Crystal record: Li3CuV4O12 (C2)

The starting structure is Materials Project mp-756355.

Method
VASP relaxed the atoms and the lattice in PBE+U, with PBE PAW potentials (Li_sv, O, V_pv, Cu), a 520 eV cutoff, Gaussian smearing of 0.05 eV, U = 3.25 eV on V d and 3×3×5 k-points along the computed cell's own vectors. r2SCAN was run once at that geometry, with no U, from the same starting spins. The spins are collinear and spin–orbit coupling is left out, so no moment has an orbital part. An atom's moment is the part within a sphere round it, so the atoms' moments needn't add up to the cell's.

Computing times, on virtual CPUs of a shared server
Method | k-points | Work | Runs | Total CPU time
PBE+U (VASP) | 3×3×5 | 1 cell of 20 atoms, relaxed | 4 | 4.8 h
r2SCAN (VASP) | 3×3×5 | 1 cell of 20 atoms, fixed geometry | 1 | 2 h
A total includes any relaxation, mostly from another method's geometry, and further runs for band edges, spin states, other properties or references, whose cells and meshes can differ.

The atoms moved far, or the cell changed much in shape, as it relaxed. So its bonds may not be those of the starting structure. The PBE+U formation energy is against the pure elements, each relaxed by the same method but with no U on V. It includes the fitted corrections of Wang et al. (2021) that the Materials Project uses: −0.687 eV for each O and −1.700 eV for each V. In a test on known compounds, such values lay typically 0.05 eV per atom from measured enthalpies, and over 0.18 in one case of ten. It doesn't show whether the crystal is stable against other compounds.

Results
Net spin moment of the 20-atom cell: PBE+U gives 0.00 μB, r2SCAN gives 0.00 μB
Formation energy: PBE+U gives −2.296 eV/atom
Volume: PBE+U gives 16.34 Å³ per atom

In PBE+U the state given has no atom with a moment of 0.1 μB or more, and a gap at the computed k-points. Its spins started with sizes of 3 μB on V and 1 μB on Cu. The crystal was first relaxed from a start with parallel spins, and two other patterns of signs were then tried at that geometry. Both ended with much the same moments as the first. An order that wasn't tried may lie lower. The relaxation kept the symmetry of the atoms and their starting spins. Any distortions of under 0.02 Å were then averaged out.

Structure
The crystal is monoclinic (C2). Its 20-atom cell in POSCAR format:
Li3CuV4O12
1.0
5.6059 -5.9432 -0.2892
5.6059 5.9432 -0.2892
-2.6579 0 5.0426
Li O V Cu
3 12 4 1
Direct
0.245 0.755 0
0.2444 0.7556 0.5
0.7556 0.2444 0
0.941 0.2701 0.8563
0.2163 0.5681 0.1409
0.2735 0.9426 0.3578
0.2809 0.2395 0.8165
0.4319 0.7837 0.8591
0.2395 0.2811 0.3165
0.7605 0.7191 0.1835
0.5698 0.2197 0.6441
0.7189 0.7605 0.6835
0.7299 0.059 0.1437
0.7803 0.4302 0.3559
0.0574 0.7265 0.6422
0.1666 0.3436 0.0292
0.3428 0.1661 0.5285
0.6564 0.8334 0.9708
0.8339 0.6572 0.4715
0.7554 0.2446 0.5

Spin moments in μB, in the same order of atoms:
PBE+U: 0.00 0.00 0.00 0.00 0.00 0.00 0.00 0.00 0.00 0.00 0.00 0.00 0.00 0.00 0.00 0.00 0.00 0.00 0.00 0.00
r2SCAN: 0.00 0.00 0.00 0.00 0.00 0.00 0.00 0.00 0.00 0.00 0.00 0.00 0.00 0.00 0.00 0.00 0.00 0.00 0.00 0.00